Relaxed structures: In2O3

One point defect at a time was put into In2O3: In vacancy (site 1 of 2); O interstitial. The perfect cell has 40 atoms. Its lattice was held, and the atoms relaxed.

A neutral In vacancy (site 1 of 2) in In2O3 (Pbca), 40-atom cell, spin-polarized, relaxed in r2SCAN:
39
Lattice="5.5151 0 0 0 0 -5.7004 0 15.9473 0" pbc="T T T"
O 1.187 5.982 -5.593
O 3.882 1.994 -5.535
O 1.929 11.336 -5.037
O 4.703 12.762 -4.988
O 3.698 6.962 -4.924
O 0.798 0.844 -4.771
In 5.495 14.82 -4.516
In 5.506 2.866 -4.295
In 2.759 5.004 -4.329
In 0.035 10.918 -4.305
In 2.722 13.055 -4.177
In 2.751 1.103 -3.985
In 0.079 6.778 -4.004
O 0.616 8.818 -3.855
O 3.558 15.113 -3.704
O 1.984 3.198 -3.527
O 4.759 4.722 -3.542
O 4.007 10.172 -2.923
O 1.105 13.989 -2.94
O 4.376 1.986 -2.685
O 1.663 5.944 -2.734
O 0.729 11.213 -2.171
O 3.479 12.71 -2.082
O 4.724 7.104 -1.993
O 1.94 0.845 -1.923
In 5.505 9.075 -1.697
In 2.731 14.811 -1.647
In 0.033 5.064 -1.46
In 2.768 2.878 -1.447
In 5.498 13.051 -1.357
O 1.985 8.81 -1.31
In 2.76 6.911 -1.192
In 2.73 10.815 -1.204
In 5.509 1.111 -1.138
O 4.672 15.131 -0.87
O 0.785 3.218 -0.676
O 3.558 4.754 -0.688
O 4.458 9.958 -0.157
O 1.586 14.024 -0.089

A neutral In vacancy (site 1 of 2) in In2O3 (Pbca), 40-atom cell, spin-polarized, relaxed in PBEsol:
39
Lattice="5.5199 0 0 0 0 -5.6966 0 15.9438 0" pbc="T T T"
O 3.896 1.969 -5.552
O 1.142 5.956 -5.568
O 1.975 11.326 -5.027
O 4.753 12.756 -4.983
O 3.622 6.943 -4.868
O 0.811 0.834 -4.783
In 0.007 14.819 -4.514
In 5.506 2.885 -4.308
In 2.745 5.043 -4.298
In 0.051 10.885 -4.314
In 2.766 13.059 -4.178
In 2.759 1.112 -3.997
In 0.008 6.818 -4.022
O 0.551 8.841 -3.805
O 3.58 15.104 -3.711
O 1.985 3.199 -3.536
O 4.752 4.712 -3.52
O 4.006 10.152 -2.969
O 1.143 13.984 -2.945
O 4.375 1.97 -2.706
O 1.617 5.982 -2.706
O 0.808 11.223 -2.18
O 3.517 12.695 -2.103
O 4.692 7.109 -1.96
O 1.95 0.837 -1.933
In 5.517 9.066 -1.732
In 2.757 14.822 -1.651
In 2.767 2.887 -1.453
In 0.005 5.068 -1.458
In 0.012 13.033 -1.368
In 5.517 1.116 -1.154
In 2.746 10.803 -1.245
In 2.741 6.9 -1.136
O 1.939 8.82 -1.098
O 4.707 15.104 -0.883
O 0.768 3.199 -0.691
O 3.533 4.727 -0.697
O 4.476 10.034 -0.24
O 1.62 13.987 -0.102

A neutral O interstitial in In2O3 (Pbca), 40-atom cell, relaxed in r2SCAN:
41
Lattice="5.5151 0 0 0 0 -5.7004 0 15.9473 0" pbc="T T T"
O 3.935 1.957 -5.608
O 1.189 5.875 -5.58
O 4.756 12.74 -5.068
O 1.988 11.198 -5.021
O 0.852 0.815 -4.845
O 3.586 7.146 -4.834
In 0.031 14.812 -4.594
In 0.027 2.872 -4.37
In 2.752 9.096 -4.444
In 2.79 5.025 -4.331
In 0.005 10.878 -4.327
In 2.775 13.053 -4.272
In 2.795 1.107 -4.056
In 0.046 6.813 -4.067
O 0.727 8.81 -3.779
O 3.603 15.106 -3.802
O 2.016 3.177 -3.582
O 4.78 4.72 -3.595
O 3.927 10.135 -3.073
O 1.165 13.954 -3.038
O 4.422 1.968 -2.761
O 1.672 5.927 -2.744
O 3.566 12.777 -2.198
O 0.796 11.174 -2.148
O 1.988 0.816 -1.994
O 4.759 7.064 -2.008
In 5.351 9.11 -1.782
O 2.433 8.775 -1.651
In 2.796 14.822 -1.732
In 2.816 2.858 -1.507
In 0.075 5.025 -1.523
In 2.783 10.978 -1.388
In 0.048 13.053 -1.439
In 0.043 1.108 -1.209
In 2.831 6.713 -1.17
O 4.747 15.109 -0.952
O 0.825 3.174 -0.747
O 3.61 4.692 -0.715
O 1.479 8.641 -0.496
O 4.299 9.981 -0.164
O 1.659 13.947 -0.187

A neutral O interstitial in In2O3 (Pbca), 40-atom cell, relaxed in PBEsol:
41
Lattice="5.5199 0 0 0 0 -5.6966 0 15.9438 0" pbc="T T T"
O 3.944 1.956 -5.61
O 1.197 5.875 -5.584
O 4.762 12.741 -5.059
O 1.991 11.194 -5.012
O 0.851 0.818 -4.845
O 3.588 7.142 -4.834
In 0.031 14.811 -4.583
In 0.029 2.874 -4.371
In 2.753 9.091 -4.434
In 2.795 5.021 -4.332
In 0.005 10.879 -4.32
In 2.777 13.048 -4.267
In 2.798 1.104 -4.062
In 0.048 6.815 -4.074
O 0.727 8.81 -3.771
O 3.605 15.1 -3.796
O 2.021 3.173 -3.585
O 4.789 4.723 -3.599
O 3.928 10.134 -3.063
O 1.17 13.951 -3.03
O 4.423 1.969 -2.765
O 1.67 5.925 -2.75
O 3.567 12.777 -2.193
O 0.791 11.167 -2.145
O 1.992 0.819 -1.997
O 4.767 7.059 -2.012
In 5.346 9.106 -1.771
In 2.798 14.822 -1.723
O 2.438 8.774 -1.64
In 2.82 2.859 -1.509
In 0.077 5.02 -1.527
In 2.78 10.981 -1.382
In 0.047 13.047 -1.435
In 0.044 1.104 -1.217
In 2.838 6.709 -1.18
O 4.752 15.103 -0.949
O 0.826 3.17 -0.75
O 3.616 4.69 -0.718
O 1.476 8.646 -0.492
O 4.295 9.983 -0.154
O 1.656 13.943 -0.182
